Trigonal IrCu3Al3 from first principles

IrCu3Al3 was modelled from PtCu3Al3 (R3m; itself made from Cu by substitution) by replacing Pt by Ir.

Method
We optimised the atoms and lattice with plane-wave r2SCAN in VASP, keeping the symmetry. For comparison we relaxed it with the machine-learned potential PET-MAD-S 1.6.

Computing times, on virtual CPUs of a shared Intel Xeon server
Method | k-points | One run
r2SCAN (VASP) | 16×16×16 | 3.4 min on 16 CPUs
OFR2 (VASP) | 16×16×16 | 3 min on 8 CPUs
PET-MAD-S 1.6 | n/a | under 1 s on 1 CPU
One run is the wall time to compute the 7-atom cell from scratch, at fixed geometry with those k-points, plus any analysis of its bands, orbitals and charges, which differs between methods.

The density of states is a broadened average over interpolated bands, and can be 20% or more from the value at the Fermi level itself.

Structure
The crystal is trigonal (R3m). Its primitive cell in extended XYZ format, in Å:
7
Lattice="1.3831 2.3956 0 -1.3831 2.3956 0 0 -1.5971 14.3506" pbc="T T T"
Al 0 0 0.129
Al 0 0 12.191
Al 0 3.194 8.141
Cu 0 1.597 10.185
Cu 0 0 6.142
Cu 0 1.597 4.2
Ir 0 3.194 2.065

Properties
Method | Formation energy (eV/atom) | Volume per atom (Å³) | Bulk modulus (GPa) | Density of states at E_F (states/eV per atom)
r2SCAN | −0.136 | 13.59 | n/a | 0.33
PET-MAD-S 1.6 | −0.123 | 13.64 | 130 | n/a

It has no band gap in r2SCAN.

Stability
At 0 K, PET-MAD-S 1.6 finds no imaginary vibration in a supercell of 28 atoms.